Relaxed structures: CsO

In CsO, one O atom in 16 was replaced by N, S or Cl. All runs used one cell of 32 atoms, in which the atoms and the lattice relaxed.

N substituting for O in CsO (Immm), 1 in 16, spin-polarized, relaxed in r2SCAN (VASP):
{"group": "Fmm2", "cell": {"a": 15.102, "b": 17.526, "c": 12.879}, "sites": [["Cs", "8d", 0.1269, 0, 0.4985], ["Cs", "8d", 0.1275, 0, 0.0023], ["Cs", "16e", 0.1231, 0.123, 0.7498], ["Cs", "16e", 0.124, 0.1316, 0.2501], ["Cs", "16e", 0.1271, 0.2492, 0.4995], ["N", "4a", 0, 0, 0.3066], ["O", "4a", 0, 0, 0.1999], ["O", "4a", 0, 0, 0.6927], ["O", "4a", 0, 0, 0.81], ["O", "8c", 0, 0.2467, 0.8075], ["O", "8c", 0, 0.2469, 0.6903], ["O", "16e", 0.2485, 0.1257, 0.0581], ["O", "16e", 0.2489, 0.1252, 0.9408]]}

N substituting for O in CsO (Immm), 1 in 16, spin-polarized, relaxed in PBEsol (Quantum ESPRESSO):
{"group": "Fmm2", "cell": {"a": 14.829, "b": 17.252, "c": 12.656}, "sites": [["Cs", "8d", 0.1268, 0, 0.4975], ["Cs", "8d", 0.1283, 0, 0.0023], ["Cs", "16e", 0.1228, 0.1228, 0.7496], ["Cs", "16e", 0.1233, 0.1318, 0.2506], ["Cs", "16e", 0.1276, 0.2493, 0.4997], ["N", "4a", 0, 0, 0.3071], ["O", "4a", 0, 0, 0.1999], ["O", "4a", 0, 0, 0.6922], ["O", "4a", 0, 0, 0.8101], ["O", "8c", 0, 0.2466, 0.808], ["O", "8c", 0, 0.2467, 0.6902], ["O", "16e", 0.2486, 0.1256, 0.0583], ["O", "16e", 0.249, 0.1252, 0.9405]]}

S substituting for O in CsO (Immm), 1 in 16, relaxed in r2SCAN (VASP):
{"group": "Fmm2", "cell": {"a": 15.285, "b": 17.548, "c": 13.089}, "sites": [["Cs", "8d", 0.1241, 0, 0.0015], ["Cs", "8d", 0.1383, 0, 0.5126], ["Cs", "16e", 0.1214, 0.123, 0.7535], ["Cs", "16e", 0.1269, 0.2446, 0.4973], ["Cs", "16e", 0.129, 0.1376, 0.2436], ["O", "4a", 0, 0, 0.1879], ["O", "4a", 0, 0, 0.6972], ["O", "4a", 0, 0, 0.8127], ["O", "8c", 0, 0.2444, 0.6885], ["O", "8c", 0, 0.2462, 0.804], ["O", "16e", 0.2416, 0.1285, 0.057], ["O", "16e", 0.2445, 0.1266, 0.9417], ["S", "4a", 0, 0, 0.3166]]}

S substituting for O in CsO (Immm), 1 in 16, relaxed in PBEsol (Quantum ESPRESSO):
{"group": "Fmm2", "cell": {"a": 15.026, "b": 17.259, "c": 12.878}, "sites": [["Cs", "8d", 0.1239, 0, 0.001], ["Cs", "8d", 0.1397, 0, 0.513], ["Cs", "16e", 0.1208, 0.1231, 0.7538], ["Cs", "16e", 0.1275, 0.2439, 0.4972], ["Cs", "16e", 0.1283, 0.1372, 0.2431], ["O", "4a", 0, 0, 0.1879], ["O", "4a", 0, 0, 0.6969], ["O", "4a", 0, 0, 0.8128], ["O", "8c", 0, 0.2444, 0.6882], ["O", "8c", 0, 0.2465, 0.8041], ["O", "16e", 0.2402, 0.1285, 0.0572], ["O", "16e", 0.2435, 0.1265, 0.9415], ["S", "4a", 0, 0, 0.3188]]}

Cl substituting for O in CsO (Immm), 1 in 16, relaxed in r2SCAN (VASP):
{"group": "Fmm2", "cell": {"a": 15.521, "b": 17.126, "c": 13.545}, "sites": [["Cl", "4a", 0, 0, 0.3855], ["Cs", "8d", 0.1166, 0, 0.9869], ["Cs", "8d", 0.156, 0, 0.5335], ["Cs", "16e", 0.117, 0.1187, 0.2323], ["Cs", "16e", 0.1219, 0.1301, 0.7573], ["Cs", "16e", 0.1247, 0.2376, 0.4957], ["O", "4a", 0, 0, 0.1425], ["O", "4a", 0, 0, 0.6973], ["O", "4a", 0, 0, 0.8068], ["O", "8c", 0, 0.2467, 0.3006], ["O", "8c", 0, 0.248, 0.6899], ["O", "16e", 0.2314, 0.1329, 0.0555], ["O", "16e", 0.2375, 0.13, 0.9458]]}

Cl substituting for O in CsO (Immm), 1 in 16, relaxed in PBEsol (Quantum ESPRESSO):
{"group": "Fmm2", "cell": {"a": 15.277, "b": 16.817, "c": 13.377}, "sites": [["Cl", "4a", 0, 0, 0.3872], ["Cs", "8d", 0.1155, 0, 0.9868], ["Cs", "8d", 0.1579, 0, 0.5331], ["Cs", "16e", 0.1156, 0.1176, 0.2305], ["Cs", "16e", 0.1213, 0.13, 0.7582], ["Cs", "16e", 0.1254, 0.2361, 0.4956], ["O", "4a", 0, 0, 0.1424], ["O", "4a", 0, 0, 0.6982], ["O", "4a", 0, 0, 0.8077], ["O", "8c", 0, 0.2463, 0.3002], ["O", "8c", 0, 0.2477, 0.6896], ["O", "16e", 0.229, 0.1329, 0.0558], ["O", "16e", 0.2354, 0.1304, 0.9462]]}
